Relaxed structures: SnPb3

Hydrostatic pressure was applied to SnPb3. The atoms and the lattice relaxed at each pressure.

SnPb3 (P3m1), at 0.5 GPa, relaxed in LDA (GPAW):
{"group": "P3m1", "cell": {"a": 4.702, "c": 7.775}, "sites": [["Pb", "1a", 0, 0, 0.931], ["Pb", "1c", "2/3", "1/3", 0.0647], ["Pb", "1c", "2/3", "1/3", 0.4421], ["Sn", "1a", 0, 0, 0.5622]]}

SnPb3 (P3m1), at 1 GPa, relaxed in LDA (GPAW):
{"group": "P3m1", "cell": {"a": 4.682, "c": 7.743}, "sites": [["Pb", "1a", 0, 0, 0.9309], ["Pb", "1c", "2/3", "1/3", 0.0648], ["Pb", "1c", "2/3", "1/3", 0.4421], ["Sn", "1a", 0, 0, 0.5621]]}

SnPb3 (P3m1), at 1.5 GPa, relaxed in LDA (GPAW):
{"group": "P3m1", "cell": {"a": 4.663, "c": 7.714}, "sites": [["Pb", "1a", 0, 0, 0.9308], ["Pb", "1c", "2/3", "1/3", 0.065], ["Pb", "1c", "2/3", "1/3", 0.4421], ["Sn", "1a", 0, 0, 0.5621]]}
